LiIn2BiI6 (R3)

This crystal was built from NaIn2BiI6 (R3) by replacing Na by Li.

Our DFT code relaxed the cell in HSE06, with our DFT code's soft PAW datasets, plane waves to 420 eV, Gaussian smearing of 0.02 eV, and energies, forces and stresses corrected to twice the k-points along each axis by r2SCAN's change. A copy was also relaxed with r2SCAN (our DFT code) and the machine-learned potential PET-MAD-S 1.6.

Computing times, on virtual CPUs of a shared AMD EPYC server
Method | k-points | One run
HSE06 (our DFT code) | 3×3×3 | 92 s on 2 CPUs
r2SCAN (our DFT code) | 4×4×4 | 1.7 min on 1 CPU
TPSS (VASP) | 4×4×4 | not given
HISS (our DFT code) | 2×2×2 | 82 s on 1 CPU
PET-MAD-S 1.6 | n/a | under 1 s on 1 CPU
One run is the wall time to compute the 10-atom cell from scratch, at fixed geometry with those k-points, plus any analysis of its bands, orbitals and charges, which differs between methods. Semilocal runs correct the energies, forces and stresses of HSE06 (our DFT code) and HISS (our DFT code) for a coarse k-mesh, and a single run's time leaves them out.

An atom moved by 3.3 Å as the cell relaxed, so its bonds may not be those that it was built with. The cell's proportions changed by 27% as it relaxed. Spin-orbit coupling is left out of the properties listed below, though the crystal holds Bi and I. The formation energy's elemental references include the I2 molecule.

The crystal is trigonal (R3). Its primitive cell in POSCAR format:
LiIn2BiI6
1.0
3.9874 2.3021 8.4918
-3.9874 2.3021 8.4918
0 -4.6043 8.4918
Li In I Bi
1 2 6 1
Direct
0.8633 0.8633 0.8633
0.6982 0.6982 0.6982
0.2017 0.2017 0.2017
0.124 0.4958 0.7666
0.4958 0.7666 0.124
0.7666 0.124 0.4958
0.6482 0.2717 0.8886
0.2717 0.8886 0.6482
0.8886 0.6482 0.2717
0.5303 0.5303 0.5303

At 0 K, HSE06 finds no imaginary vibration at the zone centre, though PBEsol in our DFT code finds a vibration that is very soft or unstable.

Property | Method and value
Band gap (eV) | HSE06 gives 2.26, r2SCAN gives 1.77
Formation energy (eV/atom) | HSE06 gives −0.743, r2SCAN gives −0.810, PET-MAD-S 1.6 gives −0.818
Volume per atom (Å³) | HSE06 gives 46.77, r2SCAN gives 45.59, PET-MAD-S 1.6 gives 45.13
Bulk modulus (GPa) | PET-MAD-S 1.6 gives 8

In HSE06 the gap is indirect.